Relaxed structures: WMo2S3Se3

Sheets with different numbers of layers were taken from layered WMo2S3Se3, stacked as in the bulk. Each sheet stands free in vacuum, and its atoms and in-plane lattice relaxed.

A sheet of WMo2S3Se3 (Cm), 1 layer, relaxed in PBE+D3(BJ) (GPAW):
9
Lattice="8.513 0.0001 0 -0.608 3.1593 0 0 0 16.2458" pbc="T T F"
S 1.82 0.35 6.498
S 7.299 1.405 6.496
S 4.259 2.458 6.494
Mo 0.001 0 8.036
W 5.48 1.055 8.029
Mo 2.425 2.105 8.034
Se 1.822 0.351 9.744
Se 7.301 1.405 9.749
Se 4.255 2.457 9.745

A sheet of WMo2S3Se3 (Cm), 2 layers, relaxed in PBE+D3(BJ) (GPAW):
18
Lattice="8.5109 0 0 -0.6078 3.1586 0 0 0 22.4175" pbc="T T F"
S 1.819 0.35 6.469
S 7.297 1.404 6.467
S 4.257 2.457 6.465
Mo 0.001 0 8.008
W 5.478 1.054 8.001
Mo 2.424 2.104 8.006
Se 1.821 0.35 9.713
Se 7.298 1.404 9.718
Se 4.254 2.456 9.713
S 3.65 0.702 12.698
S 0.604 1.754 12.7
S 6.081 2.808 12.698
Mo 1.816 0.35 14.235
Mo 7.296 1.404 14.236
W 4.263 2.458 14.23
Se 3.646 0.702 15.945
Se 0.605 1.754 15.944
Se 6.084 2.808 15.949
